Relaxed structures: Mg2Y

In Mg2Y, every Mg atom was replaced by Al or Sc. Each began in the structure of Mg2Y, and the atoms and the lattice relaxed within its symmetry.

Mg2Y (I4/mmm), relaxed in PBEsol (VASP):
{"group": "I4/mmm", "cell": {"a": 3.356, "c": 13.477}, "sites": [["Mg", "4e", 0, 0, 0.3267], ["Y", "2a", 0, 0, 0]]}

Mg2Y (I4/mmm), relaxed in LDA (GPAW):
{"group": "I4/mmm", "cell": {"a": 3.309, "c": 13.308}, "sites": [["Mg", "4e", 0, 0, 0.3264], ["Y", "2a", 0, 0, 0]]}

Mg2Y (I4/mmm), relaxed in r2SCAN (VASP):
{"group": "I4/mmm", "cell": {"a": 3.454, "c": 13.03}, "sites": [["Mg", "4e", 0, 0, 0.3231], ["Y", "2a", 0, 0, 0]]}

Mg2Y (I4/mmm), relaxed in SCAN+rVV10 (VASP):
{"group": "I4/mmm", "cell": {"a": 3.41, "c": 13.257}, "sites": [["Mg", "4e", 0, 0, 0.3254], ["Y", "2a", 0, 0, 0]]}

Mg2Y (I4/mmm), relaxed in optB88-vdW (SIESTA):
{"group": "I4/mmm", "cell": {"a": 3.377, "c": 13.483}, "sites": [["Mg", "4e", 0, 0, 0.3261], ["Y", "2a", 0, 0, 0]]}

Al2Y (I4/mmm), unstable to distortion according to a learned potential, relaxed in PBEsol (VASP):
{"group": "I4/mmm", "cell": {"a": 3.319, "c": 11.178}, "sites": [["Al", "4e", 0, 0, 0.3139], ["Y", "2a", 0, 0, 0]]}

Al2Y (I4/mmm), unstable to distortion according to a learned potential, relaxed in LDA (GPAW):
{"group": "I4/mmm", "cell": {"a": 3.286, "c": 11.098}, "sites": [["Al", "4e", 0, 0, 0.3141], ["Y", "2a", 0, 0, 0]]}

Al2Y (I4/mmm), unstable to distortion according to a learned potential, relaxed in r2SCAN (VASP):
{"group": "I4/mmm", "cell": {"a": 3.364, "c": 11.108}, "sites": [["Al", "4e", 0, 0, 0.3106], ["Y", "2a", 0, 0, 0]]}

Al2Y (I4/mmm), unstable to distortion according to a learned potential, relaxed in SCAN+rVV10 (VASP):
{"group": "I4/mmm", "cell": {"a": 3.374, "c": 11.073}, "sites": [["Al", "4e", 0, 0, 0.3109], ["Y", "2a", 0, 0, 0]]}

Al2Y (I4/mmm), unstable to distortion according to a learned potential, relaxed in optB88-vdW (SIESTA):
{"group": "I4/mmm", "cell": {"a": 3.385, "c": 11.287}, "sites": [["Al", "4e", 0, 0, 0.3137], ["Y", "2a", 0, 0, 0]]}

Sc2Y (I4/mmm), relaxed in PBEsol (VASP):
{"group": "I4/mmm", "cell": {"a": 3.336, "c": 13.954}, "sites": [["Sc", "4e", 0, 0, 0.3278], ["Y", "2a", 0, 0, 0]]}

Sc2Y (I4/mmm), relaxed in LDA (GPAW):
{"group": "I4/mmm", "cell": {"a": 3.29, "c": 13.718}, "sites": [["Sc", "4e", 0, 0, 0.3276], ["Y", "2a", 0, 0, 0]]}

Sc2Y (I4/mmm), relaxed in r2SCAN (VASP):
{"group": "I4/mmm", "cell": {"a": 3.465, "c": 13.846}, "sites": [["Sc", "4e", 0, 0, 0.3256], ["Y", "2a", 0, 0, 0]]}

Sc2Y (I4/mmm), relaxed in SCAN+rVV10 (VASP):
{"group": "I4/mmm", "cell": {"a": 3.373, "c": 14.383}, "sites": [["Sc", "4e", 0, 0, 0.3269], ["Y", "2a", 0, 0, 0]]}

Sc2Y (I4/mmm), relaxed in optB88-vdW (SIESTA):
{"group": "I4/mmm", "cell": {"a": 3.381, "c": 13.846}, "sites": [["Sc", "4e", 0, 0, 0.3269], ["Y", "2a", 0, 0, 0]]}

Al2Y (I4/mmm), held on the lattice of Mg2Y, relaxed in PBEsol (VASP):
{"group": "I4/mmm", "cell": {"a": 3.356, "c": 13.477}, "sites": [["Al", "4e", 0, 0, 0.3168], ["Y", "2a", 0, 0, 0]]}

Al2Y (I4/mmm), held on the lattice of Mg2Y, relaxed in LDA (GPAW):
{"group": "I4/mmm", "cell": {"a": 3.31, "c": 13.3}, "sites": [["Al", "4e", 0, 0, 0.3182], ["Y", "2a", 0, 0, 0]]}

Al2Y (I4/mmm), held on the lattice of Mg2Y, relaxed in r2SCAN (VASP):
{"group": "I4/mmm", "cell": {"a": 3.453, "c": 13.039}, "sites": [["Al", "4e", 0, 0, 0.3138], ["Y", "2a", 0, 0, 0]]}

Al2Y (I4/mmm), held on the lattice of Mg2Y, relaxed in SCAN+rVV10 (VASP):
{"group": "I4/mmm", "cell": {"a": 3.417, "c": 13.192}, "sites": [["Al", "4e", 0, 0, 0.3149], ["Y", "2a", 0, 0, 0]]}

Al2Y (I4/mmm), held on the lattice of Mg2Y, relaxed in optB88-vdW (SIESTA):
{"group": "I4/mmm", "cell": {"a": 3.377, "c": 13.483}, "sites": [["Al", "4e", 0, 0, 0.3194], ["Y", "2a", 0, 0, 0]]}
